Crystal record: BaGeSn2O6 (P4/mmm)

This crystal was derived from PbGeHf2O6 (P4/mmm; itself made from PbTiO3 by substitution) by replacing Hf by Ti, then replacing Ti by Sn, then replacing Pb by Ba.

The geometry is from PBEsol (VASP, 520 eV cutoff) under symmetry constraints. Single-point runs followed with the hybrid HSE06@PBE (GPAW) and r2SCAN (VASP). Values from the machine-learned potential MACE-MPA-0 follow a separate relaxation.

Computing times, on virtual CPUs of a shared server
Method | k-points | One run
PBEsol (VASP) | 7×7×3 | not given
r2SCAN (VASP) | 7×7×3 | not given
HSE06@PBE (GPAW) | 4×4×2 | 2.6 min on 4 CPUs
MACE-MPA-0 | n/a | under 1 s on 1 CPU
One run is the wall time to compute the 10-atom cell from scratch, at fixed geometry with those k-points, plus any analysis of its bands, orbitals and charges, which differs between methods.

A machine-learned potential finds that this structure, once disturbed, distorts and gains at least 160 meV per atom.

Property | Method and value
Band gap (eV) | PBEsol gives 1.37, HSE06@PBE gives 3.18, r2SCAN gives 2.22
Formation energy (eV/atom) | PBEsol gives −1.696, MACE-MPA-0 gives −1.713
Volume per atom (Å³) | PBEsol gives 13.51, MACE-MPA-0 gives 13.99
Bulk modulus (GPa) | MACE-MPA-0 gives 142
Highest TO phonon at Γ (cm⁻¹) | PBEsol gives 799, MACE-MPA-0 gives 796

In PBEsol the gap is indirect; the valence edge is mainly O p; the conduction edge is mainly Sn s and O s.

At 0 K, PBEsol finds it unstable, with imaginary vibration at the zone centre (down to 203i cm⁻¹).

The crystal is tetragonal, P4/mmm (No. 123), with a = 4.076 Å, c = 8.129 Å. Its sites are O 4i (0, 1/2, 0.241), 1c (1/2, 1/2, 0), 1d (1/2, 1/2, 1/2); Ge 1a (0, 0, 0); Sn 2h (1/2, 1/2, 0.244); Ba 1b (0, 0, 1/2). Sn has 6 O at 1.99 to 2.08 Å.